Relaxed structures: K2HfNbO6

In K2HfNbO6, every Hf atom was replaced by Ti or Sn. Each began in the structure of K2HfNbO6, and the atoms and the lattice relaxed within its symmetry.

K2HfNbO6 (Fm-3m), relaxed in LDA (GPAW):
{"group": "Fm-3m", "cell": {"a": 8.034}, "sites": [["Hf", "4a", 0, 0, 0], ["K", "8c", 0.25, 0.25, 0.25], ["Nb", "4b", 0, 0, 0.5], ["O", "24e", 0, 0, 0.2561]]}

K2TiNbO6 (Fm-3m), relaxed in PBEsol (VASP):
{"group": "Fm-3m", "cell": {"a": 7.905}, "sites": [["K", "8c", 0.25, 0.25, 0.25], ["Nb", "4b", 0, 0, 0.5], ["O", "24e", 0, 0, 0.2486], ["Ti", "4a", 0, 0, 0]]}

K2TiNbO6 (Fm-3m), relaxed in LDA (GPAW):
{"group": "Fm-3m", "cell": {"a": 7.816}, "sites": [["K", "8c", 0.25, 0.25, 0.25], ["Nb", "4b", 0, 0, 0.5], ["O", "24e", 0, 0, 0.249], ["Ti", "4a", 0, 0, 0]]}

K2SnNbO6 (Fm-3m), relaxed in LDA (GPAW):
{"group": "Fm-3m", "cell": {"a": 7.972}, "sites": [["K", "8c", 0.25, 0.25, 0.25], ["Nb", "4b", 0, 0, 0.5], ["O", "24e", 0, 0, 0.2552], ["Sn", "4a", 0, 0, 0]]}
